Relaxed structures: DyPo

Biaxial strain was applied to DyPo in the (11-20) plane. Positive strain is tensile. The atoms and the rest of the lattice relaxed, so that the only stress is the imposed one.

DyPo (R-3m), +2.4% biaxial strain in the (11-20) plane, spin-polarized, relaxed in PBEsol:
{"group": "C2/m", "cell": {"a": 7.91, "b": 4.384, "c": 4.629, "beta": 124.73}, "sites": [["Dy", "2a", 0, 0, 0], ["Po", "2d", 0, 0.5, 0.5]]}

DyPo (R-3m), +2.4% biaxial strain in the (11-20) plane, other dimensions held, spin-polarized, relaxed in PBEsol:
{"group": "C2/m", "cell": {"a": 7.91, "b": 4.46, "c": 4.629, "beta": 124.73}, "sites": [["Dy", "2a", 0, 0, 0], ["Po", "2d", 0, 0.5, 0.5]]}
